Relaxed structures: Zr5Ti3N4

One point defect at a time was put into Zr5Ti3N4: O interstitial; H interstitial. The perfect cell has 36 atoms. Its lattice was held, and the atoms relaxed.

Zr5Ti3N4 (Pmm2), relaxed in r2SCAN:
{"group": "Pmm2", "cell": {"a": 3.209, "b": 7.379, "c": 7.5}, "sites": [["N", "1a", 0, 0, 0.9958], ["N", "1b", 0, 0.5, 0.4878], ["N", "1c", 0.5, 0, 0.4976], ["N", "1d", 0.5, 0.5, 0.0142], ["Ti", "1d", 0.5, 0.5, 0.3056], ["Ti", "2g", 0, 0.2007, 0.4907], ["Zr", "1c", 0.5, 0, 0.2095], ["Zr", "1c", 0.5, 0, 0.7876], ["Zr", "1d", 0.5, 0.5, 0.6999], ["Zr", "2g", 0, 0.2968, 0.0103]]}

Zr5Ti3N4 (Pmm2), relaxed in PBEsol:
{"group": "Pmm2", "cell": {"a": 3.183, "b": 7.32, "c": 7.443}, "sites": [["N", "1a", 0, 0, 0.9963], ["N", "1b", 0, 0.5, 0.4879], ["N", "1c", 0.5, 0, 0.4977], ["N", "1d", 0.5, 0.5, 0.0133], ["Ti", "1d", 0.5, 0.5, 0.3046], ["Ti", "2g", 0, 0.2009, 0.491], ["Zr", "1c", 0.5, 0, 0.2092], ["Zr", "1c", 0.5, 0, 0.7879], ["Zr", "1d", 0.5, 0.5, 0.6998], ["Zr", "2g", 0, 0.2966, 0.0106]]}

A neutral O interstitial in Zr5Ti3N4 (Pmm2), 36-atom cell, relaxed in r2SCAN:
37
Lattice="0 7.379 0 0 0 7.5003 9.6273 0 0" pbc="T T T"
N 0.018 7.362 0.007
N 1.615 3.673 0.09
N 4.832 3.693 0.114
N 8.049 3.673 0.09
Zr 0.018 2.178 0.238
Zr 3.243 2.183 0.189
Zr 6.421 2.183 0.189
Zr 1.634 7.291 1.581
Zr 4.832 7.287 1.568
Zr 8.03 7.291 1.581
Ti 1.637 3.783 2.292
Ti 4.832 3.781 2.3
Ti 8.027 3.783 2.292
Ti 0.018 1.485 3.557
Ti 3.265 1.486 3.593
Ti 6.399 1.486 3.593
N 0.018 3.73 3.616
N 1.615 0.019 3.746
N 8.049 0.019 3.746
N 3.223 3.703 3.674
N 6.44 3.703 3.674
N 4.832 7.37 3.734
Ti 0.018 5.895 3.751
Ti 3.235 5.903 3.767
Ti 6.429 5.903 3.767
Zr 1.606 3.561 5.243
Zr 4.832 3.607 5.249
Zr 8.058 3.561 5.243
O 0.018 1.851 5.558
Zr 1.608 0.125 5.914
Zr 4.832 0.073 5.916
Zr 8.056 0.125 5.914
Zr 0.018 5.188 7.483
Zr 3.224 5.179 7.473
Zr 6.44 5.179 7.473
N 3.223 7.372 7.46
N 6.441 7.372 7.46

A neutral O interstitial in Zr5Ti3N4 (Pmm2), 36-atom cell, relaxed in PBEsol:
37
Lattice="0 7.3203 0 0 0 7.4428 9.5484 0 0" pbc="T T T"
N 0.018 7.307 0.013
N 1.605 3.647 0.091
N 7.979 3.647 0.091
N 4.792 3.664 0.107
Zr 0.018 2.165 0.239
Zr 3.216 2.166 0.192
Zr 6.369 2.166 0.192
Zr 1.622 7.227 1.564
Zr 4.792 7.229 1.551
Zr 7.963 7.227 1.564
Ti 4.792 3.749 2.278
Ti 1.625 3.755 2.268
Ti 7.96 3.755 2.268
Ti 0.018 1.466 3.538
Ti 3.234 1.474 3.567
Ti 6.35 1.474 3.567
N 0.018 3.695 3.588
N 3.198 3.671 3.647
N 6.387 3.671 3.647
N 1.608 0.012 3.714
N 7.977 0.012 3.714
Ti 0.018 5.847 3.727
Ti 3.205 5.855 3.742
Ti 6.38 5.855 3.742
N 4.792 7.312 3.704
Zr 1.59 3.529 5.204
Zr 7.995 3.529 5.204
Zr 4.792 3.577 5.21
O 0.018 1.838 5.521
Zr 1.592 0.131 5.869
Zr 4.792 0.077 5.871
Zr 7.993 0.131 5.869
Zr 0.018 5.148 7.419
Zr 3.198 5.141 7.413
Zr 6.387 5.141 7.413
N 3.196 7.316 7.405
N 6.389 7.316 7.405
